Relaxed structures: La5Ru3Al2

In La5Ru3Al2, one Ru atom in 12 was replaced by Mn, Fe or Ir. All runs used one cell of 40 atoms, in which the atoms and the lattice relaxed.

La5Ru3Al2 (I213), relaxed in vdW-DF3-opt2 (Quantum ESPRESSO):
{"group": "I2_13", "cell": {"a": 9.902}, "sites": [["Al", "8a", 0.2069, 0.2931, 0.7069], ["La", "8a", 0.1044, 0.1044, 0.1044], ["La", "12b", 0, 0.25, 0.4401], ["Ru", "12b", 0, 0.25, 0.8702]]}

La5Ru3Al2 (I213), relaxed in HSE06 (our DFT code):
{"group": "I2_13", "cell": {"a": 9.941}, "sites": [["Al", "8a", 0.2078, 0.2922, 0.7078], ["La", "8a", 0.1049, 0.1049, 0.1049], ["La", "12b", 0, 0.25, 0.4387], ["Ru", "12b", 0, 0.25, 0.866]]}

Mn substituting for Ru in La5Ru3Al2 (I213), 1 in 12, spin-polarized, relaxed in r2SCAN (our DFT code):
40
Lattice="0 0 10.0088 0.0515 9.9586 0 -9.9819 -0.0514 0" pbc="T T T"
Ru -2.501 1.164 0.021
Ru -7.455 3.763 0.021
Al -5.376 5.364 0.402
Al -4.528 9.523 0.402
Ru 0.039 7.469 1.172
La -8.536 1.37 1.491
La -1.421 3.558 1.491
La -4.978 2.464 1.963
Ru -3.769 4.993 2.445
Ru -6.135 9.893 2.445
La -1.904 -0.01 2.496
La -8.053 4.938 2.496
La -4.952 7.443 3.056
La -1.416 6.454 3.55
La -8.488 8.432 3.55
Ru 0.013 2.49 3.882
Al -4.585 0.343 4.511
Al -5.371 4.585 4.511
La -7.555 1.849 4.963
La -2.401 3.079 4.963
Ru -7.477 6.095 4.967
Ru -2.427 8.791 4.967
Al -0.427 0.397 5.447
Al -9.529 4.531 5.447
Mn -4.978 2.464 6.069
La -3.484 6.408 6.483
La -6.42 8.479 6.483
La 0.039 7.469 6.947
La -3.101 0 7.495
La -6.855 4.928 7.495
Ru -8.822 -0.029 7.552
Ru -1.134 4.957 7.552
La 0.013 2.49 8.092
La -6.537 1.425 8.678
La -3.419 3.503 8.678
Ru -4.952 7.443 8.834
Al -9.509 5.337 9.59
Al -0.395 9.549 9.59
La -2.448 6.882 9.99
La -7.457 8.005 9.99

Mn substituting for Ru in La5Ru3Al2 (I213), 1 in 12, spin-polarized, relaxed in PBEsol (our DFT code) (doubtful):
40
Lattice="0 0 9.8203 -0.0182 9.826 0 -9.7726 0.0181 0" pbc="T T T"
Al -5.322 5.333 0.406
Al -4.478 9.424 0.406
Ru -0.014 7.37 1.176
La -8.339 1.449 1.454
La -1.443 3.482 1.454
La -4.891 2.466 1.902
Ru -3.727 4.924 2.413
Ru -6.073 9.833 2.413
La -1.857 0.004 2.466
La -7.925 4.927 2.466
La -4.9 7.379 3.036
La -1.435 6.342 3.494
La -8.365 8.415 3.494
Ru -0.005 2.457 3.76
Al -4.497 0.42 4.495
Al -5.285 4.511 4.495
La -7.254 1.933 4.939
La -2.528 2.999 4.939
Ru -7.35 6.103 4.888
Ru -2.45 8.654 4.888
Al -0.386 0.425 5.333
Al -9.395 4.506 5.333
Mn -4.891 2.466 5.99
La -3.464 6.364 6.35
La -6.336 8.393 6.35
La -0.014 7.37 6.81
Ru -8.596 0.017 7.378
La -3.028 0.026 7.35
La -6.753 4.905 7.35
Ru -1.185 4.914 7.378
La -0.005 2.457 7.963
La -6.294 1.441 8.382
La -3.488 3.49 8.382
Ru -4.9 7.379 8.638
Al -9.363 5.342 9.414
Al -0.437 9.415 9.414
Ru -2.442 1.193 9.807
Ru -7.339 3.738 9.807
La -2.452 6.779 9.817
La -7.348 7.978 9.817

Fe substituting for Ru in La5Ru3Al2 (I213), 1 in 12, spin-polarized, relaxed in r2SCAN (our DFT code):
40
Lattice="0 0 9.9675 -0.0041 9.9585 0 -9.933 0.0041 0" pbc="T T T"
Ru -2.474 1.179 0.004
Ru -7.461 3.805 0.004
La -2.476 6.891 0.006
La -7.463 8.051 0.006
Al -5.39 5.399 0.407
Al -4.549 9.543 0.407
Ru -0.003 7.469 1.184
La -8.482 1.449 1.479
La -1.453 3.534 1.479
La -4.968 2.492 1.909
Ru -3.772 4.994 2.436
Ru -6.167 9.948 2.436
La -8.036 4.984 2.498
La -1.904 9.958 2.498
La -4.97 7.471 3.074
La -1.459 6.441 3.534
La -8.481 8.501 3.534
Ru -0.001 2.49 3.86
Al -4.594 0.431 4.535
Al -5.341 4.553 4.535
La -7.451 1.935 4.977
La -2.484 3.048 4.977
Ru -7.44 6.124 4.974
Ru -2.499 8.818 4.974
Al -0.403 0.409 5.414
Al -9.532 4.575 5.414
Fe -4.968 2.492 6.019
La -3.509 6.456 6.451
La -6.43 8.486 6.451
La -0.003 7.469 6.904
Ru -8.76 0.008 7.504
La -3.087 0.015 7.468
La -6.848 4.969 7.468
Ru -1.175 4.975 7.504
La -0.001 2.49 8.075
La -6.465 1.427 8.555
La -3.47 3.557 8.555
Ru -4.97 7.471 8.789
Al -9.507 5.397 9.56
Al -0.432 9.544 9.56

Fe substituting for Ru in La5Ru3Al2 (I213), 1 in 12, spin-polarized, relaxed in PBEsol (our DFT code) (doubtful):
40
Lattice="0 0 9.8075 -0.0145 9.8196 0 -9.7742 0.0145 0" pbc="T T T"
La -2.452 6.777 0.001
La -7.344 7.967 0.001
Al -5.319 5.336 0.418
Al -4.477 9.408 0.418
Ru -0.011 7.365 1.182
La -8.344 1.448 1.437
La -1.437 3.476 1.437
La -4.891 2.462 1.881
Ru -3.72 4.917 2.434
Ru -6.076 9.827 2.434
La -1.867 0.003 2.463
La -7.914 4.921 2.463
La -4.898 7.372 3.043
La -1.431 6.329 3.484
La -8.365 8.415 3.484
Ru -0.004 2.455 3.734
Al -4.49 0.444 4.496
Al -5.291 4.48 4.496
La -7.274 1.925 4.928
La -2.507 3 4.928
Ru -7.334 6.086 4.902
Ru -2.462 8.658 4.902
Al -0.401 0.43 5.327
Al -9.381 4.494 5.327
Fe -4.891 2.462 5.997
La -3.466 6.366 6.336
La -6.33 8.378 6.336
La -0.011 7.365 6.789
Ru -8.591 0.014 7.358
La -3.021 0.02 7.352
La -6.761 4.904 7.352
Ru -1.191 4.91 7.358
La -0.004 2.455 7.95
La -6.282 1.435 8.348
La -3.499 3.49 8.348
Ru -4.898 7.372 8.625
Al -9.36 5.343 9.394
Al -0.436 9.4 9.394
Ru -2.451 1.195 9.794
Ru -7.33 3.73 9.794

Ir substituting for Ru in La5Ru3Al2 (I213), 1 in 12, relaxed in r2SCAN (our DFT code):
40
Lattice="0 0 9.9631 0.0187 9.9408 0 -9.9755 -0.0187 0" pbc="T T T"
La -2.468 6.874 0
La -7.48 8.018 0
Al -5.38 5.383 0.418
Al -4.567 9.51 0.418
Ru 0.014 7.456 1.172
La -8.517 1.426 1.453
La -1.449 3.525 1.453
La -4.983 2.476 1.888
La -1.912 0.001 2.485
La -8.055 4.95 2.485
Ru -3.792 4.966 2.49
Ru -6.155 9.926 2.49
La -4.974 7.446 3.098
La -1.449 6.426 3.527
La -8.499 8.466 3.527
Ru 0.005 2.485 3.819
Al -4.59 0.425 4.558
Al -5.376 4.526 4.558
La -7.53 1.879 4.962
La -2.436 3.073 4.962
Ru -7.442 6.1 4.993
Ru -2.505 8.792 4.993
Al -0.434 0.401 5.399
Al -9.532 4.55 5.399
Ir -4.983 2.476 6.116
La -3.503 6.43 6.447
La -6.445 8.462 6.447
La 0.014 7.456 6.885
Ru -8.815 -0.012 7.476
La -3.108 0.016 7.469
La -6.858 4.936 7.469
Ru -1.151 4.964 7.476
La 0.005 2.485 8.044
La -6.471 1.432 8.538
La -3.495 3.52 8.538
Ru -4.974 7.446 8.798
Al -9.539 5.364 9.546
Al -0.408 9.528 9.546
Ru -2.514 1.157 9.961
Ru -7.452 3.795 9.961

Ir substituting for Ru in La5Ru3Al2 (I213), 1 in 12, relaxed in PBEsol (our DFT code):
40
Lattice="0 0 9.8329 0.0174 9.8054 0 -9.8337 -0.0174 0" pbc="T T T"
Ru -2.474 1.177 0
Ru -7.351 3.708 0
Al -5.325 5.327 0.434
Al -4.482 9.364 0.434
Ru 0.013 7.354 1.185
La -8.404 1.409 1.424
La -1.42 3.476 1.424
La -4.912 2.443 1.867
La -1.881 -0.001 2.457
La -7.944 4.886 2.457
Ru -3.712 4.897 2.465
Ru -6.095 9.793 2.465
La -4.904 7.345 3.045
La -1.424 6.334 3.481
La -8.384 8.356 3.481
Ru 0.004 2.451 3.738
Al -4.496 0.428 4.479
Al -5.329 4.457 4.479
La -7.415 1.847 4.895
La -2.41 3.038 4.895
Ru -7.348 6.058 4.931
Ru -2.46 8.632 4.931
Al -0.436 0.414 5.346
Al -9.389 4.472 5.346
Ir -4.912 2.443 6.069
La -3.466 6.34 6.348
La -6.342 8.351 6.348
La 0.013 7.354 6.793
Ru -8.653 -0.013 7.381
La -3.058 0.011 7.377
La -6.767 4.874 7.377
Ru -1.172 4.898 7.381
La 0.004 2.451 7.94
La -6.367 1.403 8.432
La -3.458 3.482 8.432
Ru -4.904 7.345 8.652
Al -9.393 5.308 9.405
Al -0.415 9.383 9.405
La -2.439 6.781 9.831
La -7.369 7.91 9.831

Ir substituting for Ru in La5Ru3Al2 (I213), 1 in 12, relaxed in vdW-DF3-opt2 (Quantum ESPRESSO):
40
Lattice="0 0 9.9155 0.0146 9.8878 0 -9.917 -0.0146 0" pbc="T T T"
La -2.461 6.832 0
La -7.434 7.985 0
Al -5.377 5.377 0.441
Al -4.518 9.44 0.441
Ru 0.011 7.416 1.197
La -8.481 1.416 1.434
La -1.428 3.513 1.434
La -4.955 2.465 1.877
Ru -6.164 -0.008 2.482
La -1.892 -0.001 2.477
La -8.018 4.93 2.477
Ru -3.746 4.937 2.482
La -4.948 7.409 3.081
La -1.431 6.383 3.518
La -8.464 8.435 3.518
Ru 0.004 2.472 3.765
Al -4.531 0.439 4.512
Al -5.378 4.49 4.512
La -7.476 1.861 4.938
La -2.433 3.069 4.938
Ru -7.409 6.11 4.969
Ru -2.486 8.707 4.969
Al -0.445 0.422 5.394
Al -9.465 4.507 5.394
Ir -4.955 2.465 6.122
La -3.503 6.385 6.4
La -6.392 8.432 6.4
La 0.011 7.416 6.844
Ru -8.725 -0.011 7.44
La -3.089 0.011 7.438
La -6.821 4.918 7.438
Ru -1.185 4.94 7.44
La 0.004 2.472 8.017
La -6.413 1.413 8.507
La -3.497 3.516 8.507
Ru -4.948 7.409 8.723
Al -9.471 5.361 9.48
Al -0.424 9.457 9.48
Ru -2.495 1.187 9.913
Ru -7.415 3.743 9.913

Ir substituting for Ru in La5Ru3Al2 (I213), 1 in 12, relaxed in HSE06 (our DFT code):
40
Lattice="0 0 9.9569 0.0121 9.9401 0 -9.9641 -0.0121 0" pbc="T T T"
La -2.478 6.848 0.008
La -7.468 8.05 0.008
Al -5.39 5.394 0.429
Al -4.556 9.504 0.429
Ru 0.009 7.455 1.154
La -8.521 1.436 1.44
La -1.437 3.522 1.44
La -4.979 2.479 1.868
Ru -6.156 -0.007 2.485
La -1.895 -0.003 2.491
La -8.063 4.961 2.491
Ru -3.802 4.965 2.485
La -4.973 7.449 3.107
La -1.435 6.417 3.533
La -8.511 8.481 3.533
Ru 0.003 2.485 3.827
Al -4.578 0.432 4.547
Al -5.38 4.526 4.547
La -7.522 1.849 4.955
La -2.436 3.109 4.955
Ru -7.436 6.093 4.994
Ru -2.51 8.805 4.994
Al -0.439 0.4 5.399
Al -9.519 4.558 5.399
Ir -4.979 2.479 6.105
La -3.523 6.429 6.426
La -6.423 8.469 6.426
La 0.009 7.455 6.877
Ru -8.823 -0.011 7.462
La -3.125 0.011 7.472
La -6.833 4.947 7.472
Ru -1.135 4.969 7.462
La 0.003 2.485 8.066
La -6.441 1.42 8.543
La -3.517 3.538 8.543
Ru -4.973 7.449 8.804
Al -9.534 5.371 9.541
Al -0.412 9.527 9.541
Ru -2.512 1.145 9.941
Ru -7.446 3.813 9.941
